Crystal record: AgAlW2O8 (C2/c)

This crystal was derived from CuInW2O8 (C2/c) by replacing In by Al, then replacing Cu by Ag.

PBEsol: plane-wave DFT (VASP), gave the structure
PET-MAD-S 1.6: machine-learned potential, relaxed for itself

Computing times, on virtual CPUs of a shared server
Method | k-points | One run
PBEsol (VASP) | 5×5×6 | 4 min on 8 CPUs
PET-MAD-S 1.6 | n/a | under 1 s on 1 CPU
One run is the wall time to compute the 24-atom cell from scratch, at fixed geometry with those k-points, plus any analysis of its bands, orbitals and charges, which differs between methods.

Spin-orbit coupling is left out of the properties listed below, though the crystal holds W. In PBEsol, the valence edge lies off the points of symmetry and was only roughly located, which at times puts the hole mass 10% or more off.

data_AgAlW2O8
_symmetry_space_group_name_H-M 'C2/c'
_symmetry_Int_Tables_number 15
_cell_length_a 9.333
_cell_length_b 11.493
_cell_length_c 4.987
_cell_angle_alpha 90
_cell_angle_beta 90.92
_cell_angle_gamma 90
loop_
_atom_site_label
_atom_site_fract_x
_atom_site_fract_y
_atom_site_fract_z
O1 0.109 0.1725 0.5721
O2 0.154 0.5382 0.0325
O3 0.1308 0.2981 0.144
O4 0.1306 0.0661 0.0902
Ag1 0 0.6523 0.25
Al1 0 0.1717 0.25
W1 0.2595 0.4098 0.2348

Al has 6 O at 1.89 to 1.98 Å; Ag has 6 O at 2.24 to 2.43 Å; W has 6 O at 1.81 to 2.24 Å.

At 0 K, PET-MAD-S 1.6 finds no imaginary vibration in a supercell of 48 atoms.

Band gap (eV): PBEsol gives 1.75
Formation energy (eV/atom): PBEsol gives −2.118
Volume per atom (Å³): PBEsol gives 11.14, PET-MAD-S 1.6 gives 11.20
Bulk modulus (GPa): PET-MAD-S 1.6 gives 138
Harmonic-mean electron mass (m_e): PBEsol gives 2.387
Harmonic-mean hole mass (m_e): PBEsol gives 1.84

In PBEsol the gap is indirect; the valence edge is mainly Ag d and O p; the conduction edge is mainly W d.